Computed properties of WAu8 (I4/mmm)

WAu8 was modelled from CrAu8 (I4/mmm) by replacing Cr by W.

Method
Structure relaxed by PBEsol in the program VASP. Relaxed separately: the machine-learned potential MACE-MPA-0.

Computing times, on virtual CPUs of a shared AMD EPYC server
Method | k-points | One run
PBEsol (VASP) | 8×8×8 | 1.7 min on 2 CPUs
r2SCAN (VASP) | 8×8×8 | 4.6 min on 2 CPUs
rMS-RPBEl (VASP) | 8×8×8 | 3.9 min on 2 CPUs
MACE-MPA-0 | n/a | under 1 s on 1 CPU
One run is the wall time to compute the 9-atom cell from scratch, at fixed geometry with those k-points, plus any analysis of its bands, orbitals and charges, which differs between methods.

The density of states is a broadened average over interpolated bands, and can be 20% or more from the value at the Fermi level itself.

Properties
Method | Formation energy (eV/atom) | Volume per atom (Å³) | Bulk modulus (GPa) | Density of states at E_F (states/eV per atom)
PBEsol | 0.230 | 16.89 | n/a | 0.55
MACE-MPA-0 | 0.229 | 17.79 | 142 | n/a

It has no band gap in PBEsol, and the states at the Fermi level are mainly W d and Au d.

Stability
At 0 K, MACE-MPA-0 finds no imaginary vibration in a supercell of 72 atoms. In PBEsol it is unstable against its elements.

Structure
data_WAu8
_symmetry_space_group_name_H-M 'I4/mmm'
_symmetry_Int_Tables_number 139
_cell_length_a 8.962
_cell_length_b 8.962
_cell_length_c 3.785
_cell_angle_alpha 90
_cell_angle_beta 90
_cell_angle_gamma 90
loop_
_atom_site_label
_atom_site_fract_x
_atom_site_fract_y
_atom_site_fract_z
W1 0 0 0
Au1 0.3385 0.3385 0
Au2 0 0.3298 0